Fe3In2 (R-3m)

The starting structure is that of Fe3Sn2 (R-3m), with Sn replaced by In.

How was it computed?
VASP relaxed the cell in PBEsol, with PBE PAW potentials (Fe, In_d), a 450 eV cutoff, Gaussian smearing of 0.1 eV. That geometry also served for r2SCAN (VASP). A copy was also relaxed with the machine-learned potential PET-OMat-S.

Computing times, on virtual CPUs of a shared server
Method | k-points | One run
PBEsol (VASP) | 7×7×7 | 2.7 min on 8 CPUs
r2SCAN (VASP) | 7×7×7 | 5.3 min on 16 CPUs
PET-OMat-S | n/a | under 1 s on 1 CPU
One run is the wall time to compute the 10-atom cell from scratch, at fixed geometry with those k-points, plus any analysis of its bands, orbitals and charges, which differs between methods.

The density of states is a broadened average over interpolated bands, and can be 20% or more from the value at the Fermi level itself. The spins were started parallel, and another order may lie lower. The k-mesh alone can make changes of about 3% in the density of states, so its trend here is hardly resolved.

Where are the atoms?
{"space_group": "R-3m (No. 166, hexagonal axes)", "abc_angstrom": [5.218, 5.218, 19.398], "angles": [90, 90, 120], "sites": [["Fe", "18h", 0.0081, 0.5041, 0.1168], ["In", "6c", 0, 0, 0.0959], ["In", "6c", 0, 0, 0.332]]}

What does the calculation predict?
Property | PBEsol | PET-OMat-S | r2SCAN
Formation energy (eV/atom) | 0.106 | 0.109 | n/a
Spin moment per atom (μB) | 1.17 | n/a | 1.40
Volume per atom (Å³) | 15.25 | 16.07 | n/a
Bulk modulus (GPa) | n/a | 86 | n/a
Density of states at E_F (states/eV per atom) | 0.86 | n/a | 0.78

It has no band gap in PBEsol, and the states at the Fermi level are mainly Fe d.

What is known of its stability?
At 0 K, PET-OMat-S finds no imaginary vibration in a supercell of 80 atoms. In PBEsol it is unstable against its elements.